Crystal record: ZnCdGaSc3O8 (R3m)

ZnCdGaSc3O8 was derived from Zn2GaAl3O8 (R-3m; itself made from ZnAl2O4 by substitution) by replacing 50% of the Zn by Cd in an ordered pattern, then replacing Al by Sc.

The geometry is from r2SCAN (our DFT code, 500 eV cutoff) under symmetry constraints. Single-point runs followed with the hybrid PBE0+D3(BJ)-ATM (our DFT code). Values from PBEsol (our DFT code) follow a separate relaxation.

Computing times, on virtual CPUs of a shared Intel Xeon (Granite Rapids) server
Method | k-points | One run
r2SCAN (our DFT code) | 5×5×5 | 93 s on 1 CPU
r2SCAN (VASP) | 5×5×5 | not given
PBEsol (our DFT code) | 5×5×5 | 88 s on 1 CPU
r2SCAN+D3(BJ) (our DFT code) | 5×5×5 | 38 s on 1 CPU
PBE0+D3(BJ)-ATM (our DFT code) | 3×3×3 | 3.8 min on 1 CPU
One run is the wall time to compute the 14-atom cell from scratch, at fixed geometry with those k-points, plus any analysis of its bands, orbitals and charges, which differs between methods.

In r2SCAN, the valence edge lies off the points of symmetry and was only roughly located, which at times puts the hole mass 10% or more off.

Property | r2SCAN | PBE0+D3(BJ)-ATM | PBEsol
Band gap (eV) | 3.28 | 5.07 | 2.67
Formation energy (eV/atom) | −2.819 | n/a | −2.623
Volume per atom (Å³) | 12.06 | n/a | 11.95
Bulk modulus (GPa) | n/a | n/a | 159
Harmonic-mean electron mass (m_e) | 0.339 | n/a | 0.316
Harmonic-mean hole mass (m_e) | 1.57 | n/a | 1.50

In r2SCAN the gap is nearly direct; the valence edge is mainly O p.

At 0 K, PBEsol finds no imaginary vibration at the zone centre.

The crystal is trigonal (R3m). Its primitive cell in extended XYZ format, in Å:
14
Lattice="3.1287 1.8064 -4.9792 0 -3.6127 -4.9792 -3.1287 1.8064 -4.9792" pbc="T T T"
O 0 1.548 -8.725
O 0 0 -3.877
O -1.431 0.826 -6.224
O 1.431 0.826 -6.224
O 1.341 -0.774 -8.725
O -1.341 -0.774 -8.725
O 0 -1.653 -6.224
O 0 0 -10.967
Sc -1.561 0.902 -9.959
Sc 1.561 0.902 -9.959
Sc 0 -1.803 -9.959
Cd 0 0 -13.102
Zn 0 0 -1.894
Ga 0 0 -7.467

Sc has 6 O at 2.07 to 2.14 Å; Zn has 4 O at 1.98 to 2.06 Å; Cd has 4 O at 2.13 to 2.15 Å.